Crystal record: La5YSnSiC2 (Immm)

This crystal was modelled from Y3SnC (Pm-3m) by replacing 50% of the Sn by Ge in an ordered pattern, then replacing Ge by Si, then replacing 83.3% of the Y by La in an ordered pattern.

r2SCAN: meta-GGA DFT, gave the structure
HSE06: hybrid DFT, relaxed for itself
PBEsol: plane-wave DFT, relaxed for itself

Computing times, on virtual CPUs of a shared AMD EPYC server
Method | k-points | One run
r2SCAN | 6×6×6 | 91 s on 1 CPU
PBEsol | 6×6×6 | 65 s on 1 CPU
HSE06 | 6×6×6 | 70 s on 8 CPUs
One run is the wall time to compute the 10-atom cell from scratch, at fixed geometry with those k-points, plus any analysis of its bands, orbitals and charges, which differs between methods.

A machine-learned potential finds that this structure, once disturbed, distorts and gains at least 7 meV per atom. The formation energy's elemental references include diamond-cubic C. HSE06 tends to make a metal's bands too wide and its moments too large, so a GGA is often nearer to measurement. The density of states is a broadened average over interpolated bands, and can be 20% or more from the value at the Fermi level itself.

The crystal is orthorhombic (Immm). Its primitive cell in extended XYZ format, in Å:
10
Lattice="5.0399 -0.0136 5.1731 0 5.1595 5.1595 0 -5.1867 5.1867" pbc="T T T"
C 2.615 -2.607 7.766
C 2.425 2.566 7.753
La 0 2.58 2.58
La 2.52 -0.007 2.587
La 2.52 -0.02 7.76
La 2.52 -2.6 5.18
La 2.52 2.573 5.166
Y 0 -2.593 2.593
Si 0 0 0
Sn 0 -0.014 5.173

At 0 K, r2SCAN finds it unstable, with imaginary vibration at the zone centre (down to 35i cm⁻¹).

Property | r2SCAN | HSE06 | PBEsol
Formation energy (eV/atom) | −0.533 | −0.486 | −0.405
Volume per atom (Å³) | 26.97 | 26.85 | 25.87
Bulk modulus (GPa) | n/a | 71 | 70
Density of states within 0.4 eV of E_F (states/eV per atom) | 0.49 | 0.40 | 0.55
Shear modulus (GPa) | n/a | 49 | 45
Debye temperature from elasticity (K) | n/a | 317 | 301

It has no band gap in r2SCAN, and the states at the Fermi level are mainly La d. It has none in HSE06 either.